Relaxed structures: HfTi2ZrO8

Shear strain was applied to HfTi2ZrO8 between [010] and [001]. The strain is the decrease of the right angle between them, in hundredths of a radian. Indices refer to the conventional cell of the ordered crystal (Pmm2). On the tetragonal axes of the simpler crystal in which Ti and Hf aren't told apart, [001] is of the type <001> and [010] is of the type <100>. Only the atoms relaxed in the strained cells.

HfTi2ZrO8 (Pmm2), +1.8% shear strain between [010] and [001], relaxed in PBEsol (VASP):
{"group": "Pm", "cell": {"a": 3.889, "b": 3.875, "c": 10.083, "beta": 91.03}, "sites": [["Hf", "1b", 0.4963, 0.5, 0.4881], ["O", "1a", 0.0018, 0, 0.2055], ["O", "1a", 0.0102, 0, 0.817], ["O", "1a", 0.4946, 0, 0.435], ["O", "1a", 0.4957, 0, 0.0464], ["O", "1b", 0.5049, 0.5, 0.7005], ["O", "1b", 0.5063, 0.5, 0.2768], ["O", "1b", 0.9891, 0.5, 0.9751], ["O", "1b", 0.9985, 0.5, 0.5436], ["Ti", "1a", 0.5066, 0, 0.2388], ["Ti", "1a", 0.9891, 0, 0.0132], ["Zr", "1b", 0.0071, 0.5, 0.7599]]}

HfTi2ZrO8 (Pmm2), +3.6% shear strain between [010] and [001], relaxed in PBEsol (VASP):
{"group": "Pm", "cell": {"a": 3.89, "b": 3.875, "c": 10.085, "beta": 92.06}, "sites": [["Hf", "1b", 0.4925, 0.5, 0.4881], ["O", "1a", 0.0036, 0, 0.2051], ["O", "1a", 0.0202, 0, 0.8175], ["O", "1a", 0.4889, 0, 0.4349], ["O", "1a", 0.4913, 0, 0.0466], ["O", "1b", 0.5096, 0.5, 0.7004], ["O", "1b", 0.5126, 0.5, 0.277], ["O", "1b", 0.9782, 0.5, 0.9746], ["O", "1b", 0.9968, 0.5, 0.5438], ["Ti", "1a", 0.5127, 0, 0.239], ["Ti", "1a", 0.9794, 0, 0.013], ["Zr", "1b", 0.0141, 0.5, 0.76]]}

HfTi2ZrO8 (Pmm2), +5.4% shear strain between [010] and [001], relaxed in PBEsol (VASP):
{"group": "Pm", "cell": {"a": 3.891, "b": 3.875, "c": 10.087, "beta": 93.09}, "sites": [["Hf", "1b", 0.4877, 0.5, 0.4881], ["O", "1a", 0.0062, 0, 0.2047], ["O", "1a", 0.0278, 0, 0.818], ["O", "1a", 0.4826, 0, 0.4346], ["O", "1a", 0.4876, 0, 0.047], ["O", "1b", 0.5131, 0.5, 0.7003], ["O", "1b", 0.5199, 0.5, 0.2774], ["O", "1b", 0.9692, 0.5, 0.974], ["O", "1b", 0.9942, 0.5, 0.544], ["Ti", "1a", 0.5196, 0, 0.2392], ["Ti", "1a", 0.9721, 0, 0.0126], ["Zr", "1b", 0.0199, 0.5, 0.7602]]}
